Relaxed structures: InAlO3

In InAlO3, every Al atom was replaced by Sc or Ga. Each began in the structure of InAlO3, and the atoms and the lattice relaxed within its symmetry.

InAlO3 (R3m), unstable to distortion according to a learned potential, relaxed in PBE (Quantum ESPRESSO):
{"group": "R3m", "cell": {"a": 5.256, "c": 6.777}, "sites": [["Al", "3a", 0, 0, 0.9431], ["In", "3a", 0, 0, 0.5139], ["O", "9b", 0.0086, 0.5043, 0.4234]]}

InScO3 (R3m), unstable to distortion according to a learned potential, relaxed in PBE (Quantum ESPRESSO):
{"group": "R3m", "cell": {"a": 5.768, "c": 7.639}, "sites": [["In", "3a", 0, 0, 0.5563], ["O", "9b", 0.0176, 0.5088, 0.4084], ["Sc", "3a", 0, 0, 0.9458]]}

InGaO3 (R3m), unstable to distortion according to a learned potential, relaxed in PBE (Quantum ESPRESSO):
{"group": "R3m", "cell": {"a": 5.476, "c": 7.162}, "sites": [["Ga", "3a", 0, 0, 0.9477], ["In", "3a", 0, 0, 0.5344], ["O", "9b", 0.0136, 0.5068, 0.415]]}

InGaO3 (R3m), held on the lattice of InAlO3, relaxed in PBE (Quantum ESPRESSO):
{"group": "R3m", "cell": {"a": 5.256, "c": 6.777}, "sites": [["Ga", "3a", 0, 0, 0.9468], ["In", "3a", 0, 0, 0.5129], ["O", "9b", 0.0137, 0.5068, 0.4225]]}
